Relaxed structures: Y2ScAlN4

In Y2ScAlN4, one Al atom in 4 was replaced by Ga, Ge or Pb. All runs used one cell of 32 atoms, in which the atoms and the lattice relaxed.

Y2ScAlN4 (I-4), relaxed in r2SCAN:
{"group": "I-4", "cell": {"a": 5.002, "c": 9.607}, "sites": [["Al", "2c", 0, 0.5, 0.25], ["N", "8g", 0.2087, 0.7348, 0.1313], ["Sc", "2a", 0, 0, 0], ["Y", "2b", 0, 0, 0.5], ["Y", "2d", 0, 0.5, 0.75]]}

Y2ScAlN4 (I-4), relaxed in PBEsol0:
{"group": "I-4", "cell": {"a": 4.968, "c": 9.517}, "sites": [["Al", "2c", 0, 0.5, 0.25], ["N", "8g", 0.2096, 0.7355, 0.131], ["Sc", "2a", 0, 0, 0], ["Y", "2b", 0, 0, 0.5], ["Y", "2d", 0, 0.5, 0.75]]}

Ga substituting for Al in Y2ScAlN4 (I-4), 1 in 4, relaxed in r2SCAN:
{"group": "I-4", "cell": {"a": 7.078, "c": 19.298}, "sites": [["Al", "2a", 0, 0, 0], ["Al", "2c", 0, 0.5, 0.25], ["Al", "2d", 0, 0.5, 0.75], ["Ga", "2b", 0, 0, 0.5], ["N", "8g", 0.0124, 0.2274, 0.4387], ["N", "8g", 0.0131, 0.723, 0.1914], ["N", "8g", 0.0131, 0.7209, 0.6905], ["N", "8g", 0.0135, 0.2214, 0.9406], ["Sc", "8g", 0.2489, 0.2491, 0.8744], ["Y", "4e", 0, 0, 0.251], ["Y", "4f", 0, 0.5, 0.5003], ["Y", "8g", 0.2481, 0.7511, 0.8744]]}

Ga substituting for Al in Y2ScAlN4 (I-4), 1 in 4, relaxed in PBEsol:
{"group": "I-4", "cell": {"a": 7.03, "c": 19.284}, "sites": [["Al", "2a", 0, 0, 0], ["Al", "2c", 0, 0.5, 0.25], ["Al", "2d", 0, 0.5, 0.75], ["Ga", "2b", 0, 0, 0.5], ["N", "8g", 0.0123, 0.2283, 0.4385], ["N", "8g", 0.013, 0.7222, 0.6903], ["N", "8g", 0.013, 0.7242, 0.1911], ["N", "8g", 0.0134, 0.2227, 0.9404], ["Sc", "8g", 0.2489, 0.2492, 0.8744], ["Y", "4e", 0, 0, 0.251], ["Y", "4f", 0, 0.5, 0.5002], ["Y", "8g", 0.2481, 0.7511, 0.8744]]}

Ga substituting for Al in Y2ScAlN4 (I-4), 1 in 4, relaxed in PBEsol0:
{"group": "I-4", "cell": {"a": 7.03, "c": 19.106}, "sites": [["Al", "2a", 0, 0, 0], ["Al", "2c", 0, 0.5, 0.25], ["Al", "2d", 0, 0.5, 0.75], ["Ga", "2b", 0, 0, 0.5], ["N", "8g", 0.0123, 0.2276, 0.4387], ["N", "8g", 0.013, 0.7218, 0.6904], ["N", "8g", 0.0131, 0.7237, 0.1912], ["N", "8g", 0.0134, 0.2223, 0.9405], ["Sc", "8g", 0.249, 0.2492, 0.8744], ["Y", "4e", 0, 0, 0.251], ["Y", "4f", 0, 0.5, 0.5002], ["Y", "8g", 0.2482, 0.7511, 0.8744]]}

Ge substituting for Al in Y2ScAlN4 (I-4), 1 in 4, spin-polarized, relaxed in r2SCAN:
{"group": "I-4", "cell": {"a": 7.063, "c": 19.357}, "sites": [["Al", "2a", 0, 0, 0], ["Al", "2c", 0, 0.5, 0.25], ["Al", "2d", 0, 0.5, 0.75], ["Ge", "2b", 0, 0, 0.5], ["N", "8g", 0.0125, 0.7213, 0.6904], ["N", "8g", 0.0127, 0.218, 0.4421], ["N", "8g", 0.0137, 0.222, 0.9407], ["N", "8g", 0.0139, 0.7219, 0.191], ["Sc", "8g", 0.2485, 0.2499, 0.8747], ["Y", "4e", 0, 0, 0.2504], ["Y", "4f", 0, 0.5, 0.5007], ["Y", "8g", 0.2483, 0.7515, 0.8747]]}

Ge substituting for Al in Y2ScAlN4 (I-4), 1 in 4, spin-polarized, relaxed in PBEsol:
{"group": "I-4", "cell": {"a": 7.02, "c": 19.319}, "sites": [["Al", "2a", 0, 0, 0], ["Al", "2c", 0, 0.5, 0.25], ["Al", "2d", 0, 0.5, 0.75], ["Ge", "2b", 0, 0, 0.5], ["N", "8g", 0.0125, 0.7226, 0.6902], ["N", "8g", 0.0125, 0.2194, 0.4418], ["N", "8g", 0.0137, 0.2234, 0.9405], ["N", "8g", 0.0138, 0.7232, 0.1907], ["Sc", "8g", 0.2486, 0.25, 0.8746], ["Y", "4e", 0, 0, 0.2504], ["Y", "4f", 0, 0.5, 0.5006], ["Y", "8g", 0.2482, 0.7514, 0.8747]]}

Pb substituting for Al in Y2ScAlN4 (I-4), 1 in 4, relaxed in r2SCAN:
{"group": "I-4", "cell": {"a": 7.172, "c": 19.42}, "sites": [["Al", "2a", 0, 0, 0], ["Al", "2c", 0, 0.5, 0.25], ["Al", "2d", 0, 0.5, 0.75], ["N", "8g", 0.0082, 0.259, 0.4279], ["N", "8g", 0.0129, 0.716, 0.6891], ["N", "8g", 0.0147, 0.7321, 0.1972], ["N", "8g", 0.0162, 0.2192, 0.9403], ["Pb", "2b", 0, 0, 0.5], ["Sc", "8g", 0.2425, 0.7562, 0.1293], ["Y", "4e", 0, 0, 0.2581], ["Y", "4f", 0, 0.5, 0.501], ["Y", "8g", 0.2373, 0.7604, 0.8702]]}

Pb substituting for Al in Y2ScAlN4 (I-4), 1 in 4, relaxed in PBEsol:
{"group": "I-4", "cell": {"a": 7.125, "c": 19.374}, "sites": [["Al", "2a", 0, 0, 0], ["Al", "2c", 0, 0.5, 0.25], ["Al", "2d", 0, 0.5, 0.75], ["N", "8g", 0.008, 0.2594, 0.4281], ["N", "8g", 0.0125, 0.7172, 0.6888], ["N", "8g", 0.0147, 0.7333, 0.1969], ["N", "8g", 0.0164, 0.2206, 0.9402], ["Pb", "2b", 0, 0, 0.5], ["Sc", "8g", 0.2428, 0.756, 0.1291], ["Y", "4e", 0, 0, 0.2579], ["Y", "4f", 0, 0.5, 0.5011], ["Y", "8g", 0.2372, 0.7604, 0.8704]]}
